Computed properties of SrMnZnP (P4/nmm)

The starting structure is a calculated one from the Alexandria database (agm005216291).

How was it computed?
Structure relaxed by r2SCAN in our DFT code. Relaxed separately: the hybrid HSE06 (our DFT code) and PBEsol (our DFT code).

Computing times, on virtual CPUs of a shared AMD EPYC server
Method | k-points | One run
r2SCAN (our DFT code) | 11×11×4 | 2.5 min on 1 CPU
r2SCAN (VASP) | 11×11×4 | not given
PBEsol (our DFT code) | 11×11×4 | 74 s on 1 CPU
r2SCAN+rVV10 (our DFT code) | 11×11×4 | 1.9 min on 2 CPUs
HSE06 (our DFT code) | 9×9×3 | 97 s on 12 CPUs
PBEsol+DMFT (w2dynamics) | 10×10×4 | not given
One run is the wall time to compute the 8-atom cell from scratch, at fixed geometry with those k-points, plus any analysis of its bands, orbitals and charges, which differs between methods. DMFT's k-points and times are for primitive cells, which can have fewer atoms, and one run covers its bands and all the iterations of its loop.

A machine-learned potential finds that this structure, once disturbed, distorts and gains at least 31 meV per atom. r2SCAN tends to overstate a metal's moments. The formation energy's elemental references include antiferromagnetic fcc Mn and orthorhombic P. HSE06 tends to make a metal's bands too wide and its moments too large, so a GGA is often nearer to measurement. Bulk SrMnZnP was computed with parallel spins. At its relaxed geometry under PBEsol, one antiparallel start ends within 15 meV per magnetic atom, so the true order is left open. That test may not hold for r2SCAN, which finds much larger moments.

What does the calculation predict?
Property | Method and value
Formation energy (eV/atom) | r2SCAN gives −0.557, PBEsol gives −0.560
Spin moment per atom (μB) | r2SCAN gives 0.51, HSE06 gives 1.16, PBEsol gives 0.34
Volume per atom (Å³) | r2SCAN gives 20.46, PBEsol gives 19.60
Bulk modulus (GPa) | PBEsol gives 63

It has no band gap in r2SCAN. It has none in HSE06 either. Dynamical mean-field theory (PBEsol+DMFT in w2dynamics; U = 6 eV and J = 0.76 eV on Mn d; a static U of 2 eV on P p) describes the paramagnet at 600 K. Such results depend on U and J, and some true Mott insulators stay metals. The paramagnet is a bad metal, in which d electrons of Mn scatter too strongly to form quasiparticles, so it has no mass enhancement. It has unscreened d moments of up to 2.2 μB.

What is known of its stability?
At 0 K, PBEsol finds no imaginary vibration at the zone centre, though the machine-learned potential PET-OMat-S finds it unstable, with imaginary vibration in a supercell of 32 atoms (down to 31i cm⁻¹).

Where are the atoms?
The crystal is tetragonal (P4/nmm). Its primitive cell in POSCAR format:
SrMnZnP
1.0
3.7309 0 0
0 3.7309 0
0 0 11.7605
P Mn Zn Sr
2 2 2 2
Direct
0.5 0 0.8821
0 0.5 0.1179
0 0 0
0.5 0.5 0
0 0 0.5
0.5 0.5 0.5
0.5 0 0.249
0 0.5 0.751